Relaxed structures: HgTeWO6

In HgTeWO6, every Te atom was replaced by S or Se. Each began in the structure of HgTeWO6, and the atoms and the lattice relaxed within its symmetry.

HgTeWO6 (P-421m), relaxed in rev-vdW-DF2 (VASP):
{"group": "P-42_1m", "cell": {"a": 5.312, "c": 9.226}, "sites": [["Hg", "2b", 0, 0, 0.5], ["O", "4e", 0.1844, 0.3156, 0.0626], ["O", "4e", 0.1975, 0.6975, 0.6365], ["O", "4e", 0.219, 0.719, 0.2777], ["Te", "2c", 0, 0.5, 0.7714], ["W", "2c", 0, 0.5, 0.1797]]}
